Relaxed structures: In2O3

The amount of Sn in In2O3 was varied, by putting it in place of one In atom in cells of 20 and 10 atoms. In each cell the atoms and the lattice relaxed.

Sn substituting for In in In2O3 (R-3c), 12.5% Sn, relaxed in PBEsol (GPAW):
20
Lattice="-2.766 4.7908 0 2.766 4.7908 0 -2.766 1.5969 -9.7051" pbc="T T T"
In -2.766 4.791 -9.344
O -1.598 3.182 -8.54
O -1.957 6.607 -8.54
O -1.977 9.374 -8.54
In 0 6.388 -7.63
In -2.766 7.985 -6.858
O -0.827 4.986 -6.085
O -3.904 6.373 -6.085
O -0.801 7.805 -6.085
In -2.766 4.791 -5.201
In 0 6.388 -4.494
O -1.95 3.379 -3.628
O 1.135 4.79 -3.628
O -1.951 6.204 -3.628
In 0 3.194 -2.81
In -2.766 4.791 -2.081
O -0.89 1.779 -1.191
O -0.781 4.672 -1.191
O -1.096 7.922 -1.191
Sn 0 6.388 -0.298

Sn substituting for In in In2O3 (R-3c), 25% Sn, relaxed in PBEsol (GPAW):
10
Lattice="2.7786 -4.8126 0 -2.7786 -4.8126 0 0 3.2084 -4.8644" pbc="T T T"
In 0 -3.208 -4.498
O 1.174 -4.82 -3.682
O -1.983 -3.42 -3.682
O 0.809 -1.386 -3.682
In 0 -6.417 -2.811
In 0 0 -2.025
O -0.78 -4.949 -1.211
O 1.897 -3.014 -1.211
O -1.117 -1.663 -1.211
Sn 0 -3.208 -0.31
